Relaxed structures: Y4RuNi3

The Ni and Ru atoms of Y4RuNi3 were arranged in different patterns on the sites that they share. All patterns used one cell of 16 atoms with 8 of these sites, and the atoms and the lattice relaxed.

Y4RuNi3 (P4/mmm), relaxed in PBEsol:
{"group": "P4/mmm", "cell": {"a": 3.34, "c": 13.362}, "sites": [["Ni", "1c", 0.5, 0.5, 0], ["Ni", "2h", 0.5, 0.5, 0.2471], ["Ru", "1d", 0.5, 0.5, 0.5], ["Y", "2g", 0, 0, 0.1243], ["Y", "2g", 0, 0, 0.3755]]}

Y4RuNi3 (P4/mmm), relaxed in r2SCAN+rVV10:
{"group": "P4/mmm", "cell": {"a": 3.365, "c": 13.42}, "sites": [["Ni", "1c", 0.5, 0.5, 0], ["Ni", "2h", 0.5, 0.5, 0.2475], ["Ru", "1d", 0.5, 0.5, 0.5], ["Y", "2g", 0, 0, 0.1244], ["Y", "2g", 0, 0, 0.3755]]}

Y4RuNi3 (I4/mmm), I4/mmm order with 50% unlike pairs, relaxed in PBEsol:
{"group": "I4/mmm", "cell": {"a": 4.721, "c": 26.769}, "sites": [["Ni", "4e", 0, 0, 0.0615], ["Ni", "4e", 0, 0, 0.1869], ["Ni", "4e", 0, 0, 0.4386], ["Ru", "4e", 0, 0, 0.3135], ["Y", "4c", 0, 0.5, 0], ["Y", "4d", 0, 0.5, 0.25], ["Y", "8g", 0, 0.5, 0.1246]]}

Y4RuNi3 (I4/mmm), I4/mmm order with 50% unlike pairs, relaxed in r2SCAN+rVV10:
{"group": "I4/mmm", "cell": {"a": 4.751, "c": 26.949}, "sites": [["Ni", "4e", 0, 0, 0.0615], ["Ni", "4e", 0, 0, 0.1871], ["Ni", "4e", 0, 0, 0.4385], ["Ru", "4e", 0, 0, 0.3135], ["Y", "4c", 0, 0.5, 0], ["Y", "4d", 0, 0.5, 0.25], ["Y", "8g", 0, 0.5, 0.1245]]}

Y4RuNi3 (I4/mmm), I4/mmm order with 42% unlike pairs, relaxed in r2SCAN:
{"group": "I4/mmm", "cell": {"a": 4.769, "c": 27.074}, "sites": [["Ni", "4e", 0, 0, 0.188], ["Ni", "4e", 0, 0, 0.3107], ["Ni", "4e", 0, 0, 0.4365], ["Ru", "4e", 0, 0, 0.064], ["Y", "4c", 0, 0.5, 0], ["Y", "4d", 0, 0.5, 0.25], ["Y", "8g", 0, 0.5, 0.1256]]}

Y4RuNi3 (I4/mmm), I4/mmm order with 42% unlike pairs, relaxed in PBEsol:
{"group": "I4/mmm", "cell": {"a": 4.719, "c": 26.785}, "sites": [["Ni", "4e", 0, 0, 0.188], ["Ni", "4e", 0, 0, 0.3108], ["Ni", "4e", 0, 0, 0.4367], ["Ru", "4e", 0, 0, 0.064], ["Y", "4c", 0, 0.5, 0], ["Y", "4d", 0, 0.5, 0.25], ["Y", "8g", 0, 0.5, 0.1255]]}

Y4RuNi3 (I4/mmm), I4/mmm order with 42% unlike pairs, relaxed in r2SCAN+rVV10:
{"group": "I4/mmm", "cell": {"a": 4.749, "c": 26.967}, "sites": [["Ni", "4e", 0, 0, 0.188], ["Ni", "4e", 0, 0, 0.3107], ["Ni", "4e", 0, 0, 0.4365], ["Ru", "4e", 0, 0, 0.064], ["Y", "4c", 0, 0.5, 0], ["Y", "4d", 0, 0.5, 0.25], ["Y", "8g", 0, 0.5, 0.1257]]}
